Relaxed structures: RuIrO4

One point defect at a time was put into RuIrO4: O vacancy (next to 2 Ir and 1 Ru); Ru-on-Ir antisite. The perfect cell has 24 atoms. Its lattice was held, and the atoms relaxed.

RuIrO4 (Cmmm), relaxed in N12 (VASP):
{"group": "Cmmm", "cell": {"a": 6.321, "b": 6.321, "c": 3.118}, "sites": [["Ir", "2a", 0, 0, 0], ["O", "4g", 0.1921, 0.5, 0], ["O", "4j", 0, 0.1934, 0.5], ["Ru", "2c", 0, 0.5, 0.5]]}

A neutral O vacancy (next to 2 Ir and 1 Ru) in RuIrO4 (Cmmm), 24-atom cell, relaxed in r2SCAN (VASP):
{"group": "Imm2", "cell": {"a": 6.36, "b": 12.591, "c": 6.35}, "sites": [["Ir", "4d", 0, 0.1262, 0.9993], ["Ir", "4d", 0, 0.3824, 0.9956], ["O", "2a", 0, 0, 0.1925], ["O", "2a", 0, 0, 0.8054], ["O", "2b", 0, 0.5, 0.195], ["O", "4d", 0, 0.2492, 0.1945], ["O", "4d", 0, 0.2527, 0.8045], ["O", "8e", 0.1907, 0.3753, 0.5048], ["O", "8e", 0.1923, 0.1229, 0.4965], ["Ru", "2a", 0, 0, 0.499], ["Ru", "2b", 0, 0.5, 0.5144], ["Ru", "4d", 0, 0.25, 0.4975]]}

A neutral O vacancy (next to 2 Ir and 1 Ru) in RuIrO4 (Cmmm), 24-atom cell, relaxed in PBEsol (Quantum ESPRESSO):
{"group": "Imm2", "cell": {"a": 6.321, "b": 12.514, "c": 6.322}, "sites": [["Ir", "4d", 0, 0.1175, 0.9951], ["Ir", "4d", 0, 0.3738, 0.999], ["O", "2a", 0, 0, 0.1939], ["O", "2b", 0, 0.5, 0.1913], ["O", "2b", 0, 0.5, 0.8062], ["O", "4d", 0, 0.2475, 0.8049], ["O", "4d", 0, 0.2505, 0.193], ["O", "8e", 0.1907, 0.1245, 0.506], ["O", "8e", 0.1924, 0.377, 0.4956], ["Ru", "2a", 0, 0, 0.5188], ["Ru", "2b", 0, 0.5, 0.4985], ["Ru", "4d", 0, 0.2501, 0.4975]]}

A neutral O vacancy (next to 2 Ir and 1 Ru) in RuIrO4 (Cmmm), 24-atom cell, relaxed in N12 (VASP):
{"group": "Imm2", "cell": {"a": 6.321, "b": 12.473, "c": 6.321}, "sites": [["Ir", "4d", 0, 0.1184, 0.0049], ["Ir", "4d", 0, 0.3741, 0.0002], ["O", "2a", 0, 0, 0.8086], ["O", "2b", 0, 0.5, 0.1931], ["O", "2b", 0, 0.5, 0.808], ["O", "4d", 0, 0.248, 0.1944], ["O", "4d", 0, 0.2512, 0.8059], ["O", "8e", 0.1916, 0.1245, 0.4947], ["O", "8e", 0.1935, 0.377, 0.5038], ["Ru", "2a", 0, 0, 0.4866], ["Ru", "2b", 0, 0.5, 0.5008], ["Ru", "4d", 0, 0.2502, 0.5021]]}

A neutral Ru-on-Ir antisite in RuIrO4 (Cmmm), 24-atom cell, relaxed in r2SCAN (VASP):
{"group": "Immm", "cell": {"a": 6.35, "b": 6.36, "c": 12.591}, "sites": [["Ir", "2c", 0, 0, 0.5], ["Ir", "4i", 0, 0, 0.2493], ["O", "4g", 0, 0.3059, 0], ["O", "4h", 0, 0.3091, 0.5], ["O", "8l", 0, 0.3089, 0.2499], ["O", "8m", 0.1939, 0, 0.1241], ["O", "8m", 0.1948, 0, 0.375], ["Ru", "2a", 0, 0, 0], ["Ru", "4j", 0, 0.5, 0.1245], ["Ru", "4j", 0, 0.5, 0.3748]]}

A neutral Ru-on-Ir antisite in RuIrO4 (Cmmm), 24-atom cell, relaxed in PBEsol (Quantum ESPRESSO):
{"group": "Immm", "cell": {"a": 6.321, "b": 6.322, "c": 12.514}, "sites": [["Ir", "2c", 0, 0, 0.5], ["Ir", "4i", 0, 0, 0.2494], ["O", "4e", 0.1935, 0.5, 0.5], ["O", "4f", 0.1911, 0.5, 0], ["O", "8l", 0, 0.1931, 0.1243], ["O", "8l", 0, 0.1939, 0.3751], ["O", "8m", 0.1911, 0.5, 0.2502], ["Ru", "2a", 0, 0, 0], ["Ru", "4j", 0, 0.5, 0.1252], ["Ru", "4j", 0, 0.5, 0.3756]]}

A neutral Ru-on-Ir antisite in RuIrO4 (Cmmm), 24-atom cell, relaxed in N12 (VASP):
{"group": "Immm", "cell": {"a": 6.321, "b": 6.321, "c": 12.473}, "sites": [["Ir", "2c", 0, 0, 0.5], ["Ir", "4i", 0, 0, 0.2494], ["O", "4e", 0.194, 0.5, 0.5], ["O", "4f", 0.1921, 0.5, 0], ["O", "8l", 0, 0.1933, 0.1246], ["O", "8l", 0, 0.1937, 0.3751], ["O", "8m", 0.1921, 0.5, 0.2502], ["Ru", "2a", 0, 0, 0], ["Ru", "4j", 0, 0.5, 0.1253], ["Ru", "4j", 0, 0.5, 0.3756]]}
